Relaxed structures: SrTiO3

Biaxial strain was applied to SrTiO3 in the (111) plane. Positive strain is tensile. The atoms and the rest of the lattice relaxed, so that the only stress is the imposed one.

SrTiO3 (Pm-3m), relaxed in optB88-vdW (CP2K):
{"group": "Pm-3m", "cell": {"a": 3.934}, "sites": [["O", "3c", 0, 0.5, 0.5], ["Sr", "1a", 0, 0, 0], ["Ti", "1b", 0.5, 0.5, 0.5]]}

SrTiO3 (Pm-3m), -2.4% biaxial strain in the (111) plane, relaxed in PBEsol (our DFT code):
{"group": "R-3m", "cell": {"a": 5.371, "c": 6.852}, "sites": [["O", "9e", 0, 0.5, 0], ["Sr", "3a", 0, 0, 0], ["Ti", "3b", 0, 0, 0.5]]}

SrTiO3 (Pm-3m), -2.4% biaxial strain in the (111) plane, relaxed in mBEEF (VASP):
{"group": "R-3m", "cell": {"a": 5.408, "c": 6.887}, "sites": [["O", "9e", 0, 0.5, 0], ["Sr", "3a", 0, 0, 0], ["Ti", "3b", 0, 0, 0.5]]}

SrTiO3 (Pm-3m), -2.4% biaxial strain in the (111) plane, relaxed in optB88-vdW (CP2K):
{"group": "R-3m", "cell": {"a": 5.43, "c": 6.919}, "sites": [["O", "9e", 0, 0.5, 0], ["Sr", "3a", 0, 0, 0], ["Ti", "3b", 0, 0, 0.5]]}

SrTiO3 (Pm-3m), -1.2% biaxial strain in the (111) plane, relaxed in PBEsol (our DFT code):
{"group": "R-3m", "cell": {"a": 5.437, "c": 6.794}, "sites": [["O", "9e", 0, 0.5, 0], ["Sr", "3a", 0, 0, 0], ["Ti", "3b", 0, 0, 0.5]]}

SrTiO3 (Pm-3m), -1.2% biaxial strain in the (111) plane, relaxed in mBEEF (VASP):
{"group": "R-3m", "cell": {"a": 5.474, "c": 6.835}, "sites": [["O", "9e", 0, 0.5, 0], ["Sr", "3a", 0, 0, 0], ["Ti", "3b", 0, 0, 0.5]]}

SrTiO3 (Pm-3m), -1.2% biaxial strain in the (111) plane, relaxed in optB88-vdW (CP2K):
{"group": "R-3m", "cell": {"a": 5.497, "c": 6.865}, "sites": [["O", "9e", 0, 0.5, 0], ["Sr", "3a", 0, 0, 0], ["Ti", "3b", 0, 0, 0.5]]}

SrTiO3 (Pm-3m), +1.2% biaxial strain in the (111) plane, relaxed in PBEsol (our DFT code):
{"group": "R-3m", "cell": {"a": 5.569, "c": 6.689}, "sites": [["O", "9e", 0, 0.5, 0], ["Sr", "3a", 0, 0, 0], ["Ti", "3b", 0, 0, 0.5]]}

SrTiO3 (Pm-3m), +2.4% biaxial strain in the (111) plane, relaxed in PBEsol (our DFT code):
{"group": "R-3m", "cell": {"a": 5.635, "c": 6.641}, "sites": [["O", "9e", 0, 0.5, 0], ["Sr", "3a", 0, 0, 0], ["Ti", "3b", 0, 0, 0.5]]}

SrTiO3 (Pm-3m), +2.4% biaxial strain in the (111) plane, relaxed in r2SCAN (our DFT code):
{"group": "R-3m", "cell": {"a": 5.658, "c": 6.674}, "sites": [["O", "9e", 0, 0.5, 0], ["Sr", "3a", 0, 0, 0], ["Ti", "3b", 0, 0, 0.5]]}

SrTiO3 (Pm-3m), +2.4% biaxial strain in the (111) plane, relaxed in mBEEF (VASP):
{"group": "R-3m", "cell": {"a": 5.674, "c": 6.7}, "sites": [["O", "9e", 0, 0.5, 0], ["Sr", "3a", 0, 0, 0], ["Ti", "3b", 0, 0, 0.5]]}

SrTiO3 (Pm-3m), +2.4% biaxial strain in the (111) plane, relaxed in optB88-vdW (CP2K):
{"group": "R-3m", "cell": {"a": 5.697, "c": 6.721}, "sites": [["O", "9e", 0, 0.5, 0], ["Sr", "3a", 0, 0, 0], ["Ti", "3b", 0, 0, 0.5]]}

SrTiO3 (Pm-3m), +2.4% biaxial strain in the (111) plane, other dimensions held, relaxed in PBEsol (our DFT code):
{"group": "R-3m", "cell": {"a": 5.635, "c": 6.74}, "sites": [["O", "9e", 0, 0.5, 0], ["Sr", "3a", 0, 0, 0], ["Ti", "3b", 0, 0, 0.5]]}

SrTiO3 (Pm-3m), +2.4% biaxial strain in the (111) plane, other dimensions held, relaxed in mBEEF (VASP):
{"group": "R-3m", "cell": {"a": 5.674, "c": 6.786}, "sites": [["O", "9e", 0, 0.5, 0], ["Sr", "3a", 0, 0, 0], ["Ti", "3b", 0, 0, 0.5]]}

SrTiO3 (Pm-3m), +2.4% biaxial strain in the (111) plane, other dimensions held, relaxed in optB88-vdW (CP2K):
{"group": "R-3m", "cell": {"a": 5.697, "c": 6.814}, "sites": [["O", "9e", 0, 0.5, 0], ["Sr", "3a", 0, 0, 0], ["Ti", "3b", 0, 0, 0.5]]}
